Relaxed structures: VCo2Ga

In VCo2Ga, one Co atom in 16 was replaced by Al, Ni or Zn. All runs used one cell of 32 atoms, in which the atoms and the lattice relaxed.

Al substituting for Co in VCo2Ga (Fm-3m), 1 in 16, spin-polarized, relaxed in PBEsol:
{"group": "F-43m", "cell": {"a": 11.42}, "sites": [["Al", "4a", 0, 0, 0], ["Co", "4b", 0, 0, 0.5], ["Co", "4c", 0.25, 0.25, 0.25], ["Co", "4d", 0.25, 0.25, 0.75], ["Co", "24f", 0, 0, 0.2454], ["Co", "24g", 0.0007, 0.25, 0.75], ["Ga", "16e", 0.1239, 0.1239, 0.3761], ["Ga", "16e", 0.1286, 0.1286, 0.8714], ["V", "16e", 0.124, 0.124, 0.624], ["V", "16e", 0.1289, 0.1289, 0.1289]]}

Al substituting for Co in VCo2Ga (Fm-3m), 1 in 16, spin-polarized, relaxed in r2SCAN:
{"group": "F-43m", "cell": {"a": 11.488}, "sites": [["Al", "4a", 0, 0, 0], ["Co", "4b", 0, 0, 0.5], ["Co", "4c", 0.25, 0.25, 0.25], ["Co", "4d", 0.25, 0.25, 0.75], ["Co", "24f", 0, 0, 0.2462], ["Co", "24g", 0.0005, 0.25, 0.75], ["Ga", "16e", 0.1241, 0.1241, 0.3759], ["Ga", "16e", 0.1284, 0.1284, 0.8716], ["V", "16e", 0.1243, 0.1243, 0.6243], ["V", "16e", 0.1285, 0.1285, 0.1285]]}

Ni substituting for Co in VCo2Ga (Fm-3m), 1 in 16, spin-polarized, relaxed in PBEsol:
{"group": "F-43m", "cell": {"a": 11.375}, "sites": [["Co", "4b", 0, 0, 0.5], ["Co", "4c", 0.25, 0.25, 0.25], ["Co", "4d", 0.25, 0.25, 0.75], ["Co", "24f", 0, 0, 0.2498], ["Co", "24g", 0.0003, 0.25, 0.75], ["Ga", "16e", 0.1247, 0.1247, 0.3753], ["Ga", "16e", 0.1248, 0.1248, 0.8752], ["Ni", "4a", 0, 0, 0], ["V", "16e", 0.125, 0.125, 0.625], ["V", "16e", 0.1263, 0.1263, 0.1263]]}

Ni substituting for Co in VCo2Ga (Fm-3m), 1 in 16, spin-polarized, relaxed in r2SCAN:
{"group": "F-43m", "cell": {"a": 11.448}, "sites": [["Co", "4b", 0, 0, 0.5], ["Co", "4c", 0.25, 0.25, 0.25], ["Co", "4d", 0.25, 0.25, 0.75], ["Co", "24f", 0, 0, 0.249], ["Co", "24g", 0.0001, 0.25, 0.75], ["Ga", "16e", 0.1245, 0.1245, 0.3755], ["Ga", "16e", 0.1251, 0.1251, 0.8749], ["Ni", "4a", 0, 0, 0], ["V", "16e", 0.1252, 0.1252, 0.6252], ["V", "16e", 0.1267, 0.1267, 0.1267]]}

Zn substituting for Co in VCo2Ga (Fm-3m), 1 in 16, spin-polarized, relaxed in PBEsol:
{"group": "F-43m", "cell": {"a": 11.407}, "sites": [["Co", "4b", 0, 0, 0.5], ["Co", "4c", 0.25, 0.25, 0.25], ["Co", "4d", 0.25, 0.25, 0.75], ["Co", "24f", 0, 0, 0.2489], ["Co", "24g", 0.0009, 0.25, 0.75], ["Ga", "16e", 0.1242, 0.1242, 0.3757], ["Ga", "16e", 0.1267, 0.1267, 0.8733], ["V", "16e", 0.1245, 0.1245, 0.6245], ["V", "16e", 0.1284, 0.1284, 0.1284], ["Zn", "4a", 0, 0, 0]]}

Zn substituting for Co in VCo2Ga (Fm-3m), 1 in 16, spin-polarized, relaxed in r2SCAN:
{"group": "F-43m", "cell": {"a": 11.477}, "sites": [["Co", "4b", 0, 0, 0.5], ["Co", "4c", 0.25, 0.25, 0.25], ["Co", "4d", 0.25, 0.25, 0.75], ["Co", "24f", 0, 0, 0.249], ["Co", "24g", 0.0005, 0.25, 0.75], ["Ga", "16e", 0.1244, 0.1244, 0.3756], ["Ga", "16e", 0.1267, 0.1267, 0.8733], ["V", "16e", 0.1248, 0.1248, 0.6248], ["V", "16e", 0.1279, 0.1279, 0.1279], ["Zn", "4a", 0, 0, 0]]}
